Computed properties of In4PAsSb2 (Aem2)

This crystal was modelled from In4PAsSb2 (I-4; itself made from InP by substitution) by rearranging the As and Sb atoms into a pattern of space group Aem2.

How was it computed?
VASP relaxed the cell in LDA, with PBE PAW potentials (P, As, In_d, Sb), a 450 eV cutoff, Gaussian smearing of 0.02 eV. That geometry also served for rSCAN (VASP). A copy was also relaxed with the machine-learned potential SevenNet-0.

Computing times, on virtual CPUs of a shared server
Method | k-points | One run
LDA (VASP) | 4×4×3 | 2.6 min on 4 CPUs
rSCAN (VASP) | 4×4×3 | 7.1 min on 6 CPUs
PBE0 (VASP) | 2×2×2 | 5.2 min on 12 CPUs
SevenNet-0 | n/a | under 1 s on 1 CPU
One run is the wall time to compute the 16-atom cell from scratch, at fixed geometry with those k-points, plus any analysis of its bands, orbitals and charges, which differs between methods.

The formation energy's elemental references include orthorhombic P.

What does the calculation predict?
Method | Band gap (eV) | Formation energy (eV/atom) | Volume per atom (Å³) | Bulk modulus (GPa)
LDA | 0.00 | −0.131 | 29.67 | n/a
SevenNet-0 | n/a | −0.150 | 32.04 | 41
rSCAN | 0.32 | n/a | n/a | n/a

It has no band gap in LDA.

What is known of its stability?
At 0 K, SevenNet-0 finds no imaginary vibration in a supercell of 64 atoms.

Where are the atoms?
The crystal is orthorhombic (Aem2). Its primitive cell in POSCAR format:
In4PAsSb2
1.0
-3.0978 3.0978 6.1682
3.0978 -3.0978 6.1682
6.2121 6.2121 0
P As Sb In
2 2 4 8
Direct
0.4999 0.9999 0.2382
0.9999 0.4999 0.7618
0.5001 0.5001 0
0.0001 0.0001 0
0.9996 0.9996 0.5
0.9996 0.4996 0.2472
0.4996 0.9996 0.7528
0.4996 0.4996 0.5
0.3897 0.3562 0.2378
0.8897 0.8562 0.7622
0.8562 0.8897 0.2378
0.3562 0.3897 0.7622
0.3692 0.8692 0.0125
0.8857 0.3857 0.5217
0.8692 0.3692 0.9875
0.3857 0.8857 0.4783